Crystal record: Ca2CuZn (R3m)

This crystal was modelled from Ba2CuZn (R3m) by replacing Ba by Ca.

Method
We optimised the atoms and lattice with plane-wave rVV10 in the DFT code, keeping the symmetry. For comparison we relaxed it with the hybrid HSE06+D3(BJ) and r2SCAN+D3(BJ).

Computing times, on virtual CPUs of a shared AMD EPYC server
Method | k-points | One run
rVV10 | 9×9×9 | 31 s on 1 CPU
r2SCAN+D3(BJ) | 9×9×9 | 35 s on 1 CPU
HSE06+D3(BJ) | 7×7×7 | 39 s on 4 CPUs
One run is the wall time to compute the 4-atom cell from scratch, at fixed geometry with those k-points, plus any analysis of its bands, orbitals and charges, which differs between methods.

HSE06+D3(BJ): In tests on layered crystals, this functional made a layer's own lattice about 1% too small, and put the layers about 3% too close. The Fermi velocity is from interpolated bands, which at times puts it 10 to 20% too low. HSE06+D3(BJ) tends to make a metal's bands too wide and its moments too large, so a GGA is often nearer to measurement. The density of states is a broadened average over interpolated bands, and can be 20% or more from the value at the Fermi level itself. The geometry comes from the rVV10 functional, which tends to make lattice constants too large, by up to about 3%.

Structure
The crystal is trigonal, R3m (No. 160, hexagonal axes), with a = 4.293 Å, c = 20.797 Å. Its sites are Cu 3a (0, 0, 0.4180); Zn 3a (0, 0, 0.7521); Ca 3a (0, 0, 0.9950), 3a (0, 0, 0.1754).

Properties
Property | rVV10 | HSE06+D3(BJ) | r2SCAN+D3(BJ)
Formation energy (eV/atom) | −0.182 | −0.049 | −0.124
Volume per atom (Å³) | 27.66 | 26.46 | 26.97
Bulk modulus (GPa) | 28 | n/a | 31
Density of states at E_F (states/eV per atom) | 0.67 | 0.50 | 0.63
Shear modulus (GPa) | 11 | n/a | 11
Highest phonon at Γ (cm⁻¹) | 196 | 201 | 208
Mean Fermi velocity (10⁵ m/s) | 5.1 | 6.4 | 5.5

It has no band gap in rVV10. It has none in HSE06+D3(BJ) either.

Stability
At 0 K, rVV10 finds no imaginary vibration at the zone centre.